Relaxed structures: Zr4CN3

Shear strain was applied to Zr4CN3 between [0001] and [1-100]. The strain is the decrease of the right angle between them, in hundredths of a radian. Indices refer to the conventional cell of the ordered crystal (R-3m). On the cubic axes of the simpler crystal in which C and N aren't told apart, [0001] is of the type <111> and [1-100] is of the type <211>. Only the atoms relaxed in the strained cells.

Zr4CN3 (R-3m), relaxed in r2SCAN:
{"group": "R-3m", "cell": {"a": 3.267, "c": 31.999}, "sites": [["C", "3a", 0, 0, 0], ["N", "3b", 0, 0, 0.5], ["N", "6c", 0, 0, 0.2485], ["Zr", "6c", 0, 0, 0.1258], ["Zr", "6c", 0, 0, 0.3747]]}

Zr4CN3 (R-3m), relaxed in HSE06:
{"group": "R-3m", "cell": {"a": 3.249, "c": 31.87}, "sites": [["C", "3a", 0, 0, 0], ["N", "3b", 0, 0, 0.5], ["N", "6c", 0, 0, 0.2485], ["Zr", "6c", 0, 0, 0.1258], ["Zr", "6c", 0, 0, 0.3746]]}

Zr4CN3 (R-3m), +1.5% shear strain between [0001] and [1-100], relaxed in r2SCAN:
{"group": "C2/m", "cell": {"a": 5.659, "b": 3.267, "c": 10.802, "beta": 99.2}, "sites": [["C", "2a", 0, 0, 0], ["N", "2d", 0, 0.5, 0.5], ["N", "4i", 0.2486, 0, 0.7454], ["Zr", "4i", 0.126, 0, 0.3774], ["Zr", "4i", 0.1266, 0.5, 0.876]]}

Zr4CN3 (R-3m), +1.5% shear strain between [0001] and [1-100], relaxed in PBEsol:
{"group": "C2/m", "cell": {"a": 5.617, "b": 3.243, "c": 10.713, "beta": 99.2}, "sites": [["C", "2a", 0, 0, 0], ["N", "2d", 0, 0.5, 0.5], ["N", "4i", 0.2488, 0, 0.746], ["Zr", "4i", 0.1259, 0, 0.3772], ["Zr", "4i", 0.1263, 0.5, 0.8752]]}

Zr4CN3 (R-3m), +1.5% shear strain between [0001] and [1-100], relaxed in HSE06:
{"group": "C2/m", "cell": {"a": 5.627, "b": 3.249, "c": 10.761, "beta": 99.18}, "sites": [["C", "2a", 0, 0, 0], ["N", "2d", 0, 0.5, 0.5], ["N", "4i", 0.2486, 0, 0.7454], ["Zr", "4i", 0.126, 0, 0.3775], ["Zr", "4i", 0.1268, 0.5, 0.8761]]}

Zr4CN3 (R-3m), +3% shear strain between [0001] and [1-100], relaxed in r2SCAN:
{"group": "C2/m", "cell": {"a": 5.659, "b": 3.267, "c": 10.775, "beta": 98.36}, "sites": [["C", "2a", 0, 0, 0], ["N", "2d", 0, 0.5, 0.5], ["N", "4i", 0.2486, 0, 0.7454], ["Zr", "4i", 0.1262, 0, 0.3774], ["Zr", "4i", 0.128, 0.5, 0.876]]}

Zr4CN3 (R-3m), +3% shear strain between [0001] and [1-100], relaxed in PBEsol:
{"group": "C2/m", "cell": {"a": 5.617, "b": 3.243, "c": 10.687, "beta": 98.37}, "sites": [["C", "2a", 0, 0, 0], ["N", "2d", 0, 0.5, 0.5], ["N", "4i", 0.2489, 0, 0.746], ["Zr", "4i", 0.1261, 0, 0.3772], ["Zr", "4i", 0.1275, 0.5, 0.8753]]}

Zr4CN3 (R-3m), +3% shear strain between [0001] and [1-100], relaxed in HSE06:
{"group": "C2/m", "cell": {"a": 5.627, "b": 3.249, "c": 10.734, "beta": 98.34}, "sites": [["C", "2a", 0, 0, 0], ["N", "2d", 0, 0.5, 0.5], ["N", "4i", 0.2486, 0, 0.7454], ["Zr", "4i", 0.1262, 0, 0.3775], ["Zr", "4i", 0.1281, 0.5, 0.8761]]}

Zr4CN3 (R-3m), +4.5% shear strain between [0001] and [1-100], relaxed in r2SCAN:
{"group": "C2/m", "cell": {"a": 5.66, "b": 3.267, "c": 10.749, "beta": 97.52}, "sites": [["C", "2a", 0, 0, 0], ["N", "2d", 0, 0.5, 0.5], ["N", "4i", 0.2486, 0, 0.7454], ["Zr", "4i", 0.1265, 0, 0.3775], ["Zr", "4i", 0.1293, 0.5, 0.876]]}

Zr4CN3 (R-3m), +4.5% shear strain between [0001] and [1-100], relaxed in PBEsol:
{"group": "C2/m", "cell": {"a": 5.618, "b": 3.243, "c": 10.66, "beta": 97.53}, "sites": [["C", "2a", 0, 0, 0], ["N", "2d", 0, 0.5, 0.5], ["N", "4i", 0.2489, 0, 0.7459], ["Zr", "4i", 0.1263, 0, 0.3773], ["Zr", "4i", 0.1288, 0.5, 0.8753]]}

Zr4CN3 (R-3m), +4.5% shear strain between [0001] and [1-100], relaxed in HSE06:
{"group": "C2/m", "cell": {"a": 5.628, "b": 3.249, "c": 10.708, "beta": 97.5}, "sites": [["C", "2a", 0, 0, 0], ["N", "2d", 0, 0.5, 0.5], ["N", "4i", 0.2486, 0, 0.7454], ["Zr", "4i", 0.1264, 0, 0.3775], ["Zr", "4i", 0.1295, 0.5, 0.8762]]}
